Magnetic moments of NaNi5O6 (C2/m)

The starting structure is Materials Project mp-753049.

VASP relaxed the atoms and the lattice in PBE+U, with PBE PAW potentials (O, Na_pv, Ni_pv), a 520 eV cutoff, Gaussian smearing of 0.05 eV, U = 6.2 eV on Ni d and 5×5×5 k-points along the computed cell's own vectors. r2SCAN was run once at that geometry, with no U, from the same starting spins. The spins are collinear and spin–orbit coupling is left out, so no moment has an orbital part. An atom's moment is the part within a sphere round it, so the atoms' moments needn't add up to the cell's. In a test, such moments on V to Ni lay typically 0.2 to 0.4 μB from measured ordered moments. In a test, a search of spin orders like the one below ended with antiparallel spins for three in four known antiferromagnets, and with parallel ones for seven in eight ferromagnets.

Computing times, on virtual CPUs of a shared server
Method | k-points | Work | Runs | Total CPU time
PBE+U (VASP) | 5×5×5 | 1 cell of 12 atoms, relaxed | 12 | 6.1 h
r2SCAN (VASP) | 5×5×5 | 1 cell of 12 atoms, fixed geometry | 1 | 24 min
A total includes any relaxation, mostly from another method's geometry, and further runs for band edges, spin states, other properties or references, whose cells and meshes can differ.

In a metal, r2SCAN tends to overstate moments. The PBE+U formation energy is against the pure elements, each relaxed by the same method but with no U on Ni. It includes the fitted corrections of Wang et al. (2021) that the Materials Project uses: −0.687 eV for each O and −2.541 eV for each Ni. In a test on known compounds, such values lay typically 0.05 eV per atom from measured enthalpies, and over 0.18 in one case of ten. It doesn't show whether the crystal is stable against other compounds.

The crystal is monoclinic, C2/m (No. 12), with a = 5.213 Å, b = 9.023 Å, c = 5.200 Å, β = 109.6°. These and the sites are of the conventional cell, and the computed one has 12 atoms.

Element | Site | Position | Spin moment in PBE+U (μB) | Spin moment in r2SCAN (μB)
O | 4i | 0.2340, 0, 0.2644 | 0.03 | 0.12
O | 8j | 0.2654, 0.3217, 0.2584 | 0.05 | 0.19
Na | 2b | 0, 1/2, 0 | 0.01 | 0.01
Ni | 4g | 0, 0.1674, 0 | 1.74 | 1.58
Ni | 2c | 0, 0, 1/2 | 1.73 | 1.56
Ni | 4h | 0, 0.3359, 1/2 | 1.72 | 1.55

Net spin moment of the 12-atom cell: PBE+U gives 9.00 μB, r2SCAN gives 9.00 μB
Formation energy: PBE+U gives −1.244 eV/atom
Volume: PBE+U gives 9.60 Å³ per atom

In PBE+U the state given has parallel spins, and no gap or one of under 0.1 eV. Its spins started with sizes of 1 μB on Ni. The crystal was first relaxed from a start with parallel spins, and two other patterns of signs were then tried at that geometry. The first state is the one given. The nearest other had antiparallel spins that don't cancel, with a net moment of 1.00 μB for this cell, and lay 4 meV per atom of Ni above it. So small a difference leaves the true order open. The relaxation kept the symmetry of the atoms and their starting spins. Any distortions of under 0.02 Å were then averaged out. The crystal started in the space group C2 and ended in C2/m.